CdBeZnTe3 (Imm2)

CdBeZnTe3 was built from CdHgZnTe3 (Imm2; itself made from HgTe by substitution) by replacing Hg by Be.

The geometry is from PBEsol (VASP, 500 eV cutoff) under symmetry constraints. Single-point runs followed with the hybrid PBE0@PBE (GPAW). Values from the machine-learned potential PET-OMat-S follow a separate relaxation.

Computing times, on virtual CPUs of a shared server
Method | k-points | One run
PBEsol (VASP) | 8×8×8 | not given
PBE0@PBE (GPAW) | 5×5×5 | 22 min on 4 CPUs
PET-OMat-S | n/a | under 1 s on 1 CPU
One run is the wall time to compute the 6-atom cell from scratch, at fixed geometry with those k-points, plus any analysis of its bands, orbitals and charges, which differs between methods.

Spin-orbit coupling is left out of the properties listed below, though the crystal holds Te.

The crystal is orthorhombic (Imm2). Its primitive cell in extended XYZ format, in Å:
6
Lattice="0 -4.2485 0 -4.249 0 0 2.1245 -2.1242 -9.2583" pbc="T T T"
Zn -2.124 -2.124 -9.106
Cd -2.124 -2.124 -3.16
Te -2.124 -4.248 -4.959
Te 0 -2.124 -7.558
Te 0 -2.124 -1.372
Be 0 -4.248 -6.249

Be has 4 Te at 2.49 to 2.50 Å; Zn has 4 Te at 2.61 to 2.63 Å; Cd has 4 Te at 2.78 Å.

Property | Method and value
Band gap (eV) | PBEsol gives 1.43, PBE0@PBE gives 2.96
Formation energy (eV/atom) | PBEsol gives −0.338, PET-OMat-S gives −0.399
Volume per atom (Å³) | PBEsol gives 27.85, PET-OMat-S gives 29.18
Bulk modulus (GPa) | PET-OMat-S gives 44
Harmonic-mean electron mass (m_e) | PBEsol gives 0.117
Harmonic-mean hole mass (m_e) | PBEsol gives 0.22

In PBEsol the gap is direct; the valence edge is mainly Te p; the conduction edge is mainly Te s and Zn s.

At 0 K, PET-OMat-S finds no imaginary vibration in a supercell of 24 atoms.